Tetragonal LaAgAuGa2 from first principles

This crystal was built from LaRhAuGa2 (P4/nmm) by replacing Rh by Ag.

Method
The geometry is from r2SCAN (our DFT code, 500 eV cutoff) under symmetry constraints. Values from the hybrid HSE06 (our DFT code), PBEsol (VASP) and the machine-learned potential MACE-MPA-0 follow a separate relaxation.

Computing times, on virtual CPUs of a shared AMD EPYC server
Method | k-points | One run
r2SCAN (our DFT code) | 7×7×3 | 50 s on 1 CPU
r2SCAN (GPAW) | 7×7×3 | not given
PBEsol (VASP) | 7×7×3 | not given
r2SCAN+rVV10 (our DFT code) | 7×7×3 | 28 s on 1 CPU
HSEsol (our DFT code) | 7×7×3 | 48 s on 6 CPUs
HSE06 (our DFT code) | 7×7×3 | 46 s on 6 CPUs
MACE-MPA-0 | n/a | under 1 s on 1 CPU
One run is the wall time to compute the 10-atom cell from scratch, at fixed geometry with those k-points, plus any analysis of its bands, orbitals and charges, which differs between methods.

HSE06 tends to make a metal's bands too wide and its moments too large, so a GGA is often nearer to measurement. The density of states is a broadened average over interpolated bands, and can be 20% or more from the value at the Fermi level itself.

Structure
The crystal is tetragonal (P4/nmm). Its primitive cell in fractional coordinates:
a, b, c = 4.467, 4.467, 10.541 Å; α, β, γ = 90°, 90°, 90°
Ga 0 0 0.5
Ga 0.5 0.5 0.5
Ga 0.5 0 0.8705
Ga 0 0.5 0.1295
Ag 0.5 0 0.6298
Ag 0 0.5 0.3702
La 0.5 0 0.2478
La 0 0.5 0.7522
Au 0 0 0
Au 0.5 0.5 0

Properties
Property | r2SCAN | HSE06 | PBEsol | MACE-MPA-0
Formation energy (eV/atom) | −0.565 | −0.562 | −0.545 | −0.534
Volume per atom (Å³) | 21.04 | 21.22 | 20.41 | 21.76
Bulk modulus (GPa) | n/a | 83 | n/a | 78
Density of states at E_F (states/eV per atom) | 0.53 | 0.47 | 0.58 | n/a
Shear modulus (GPa) | n/a | n/a | n/a | 23
Debye temperature from elasticity (K) | n/a | n/a | n/a | 191
Highest phonon at Γ (cm⁻¹) | n/a | 204 | n/a | 195

It has no band gap in r2SCAN. It has none in HSEsol or HSE06 either.

Stability
At 0 K, rVV10 in our DFT code finds no imaginary vibration at the zone centre.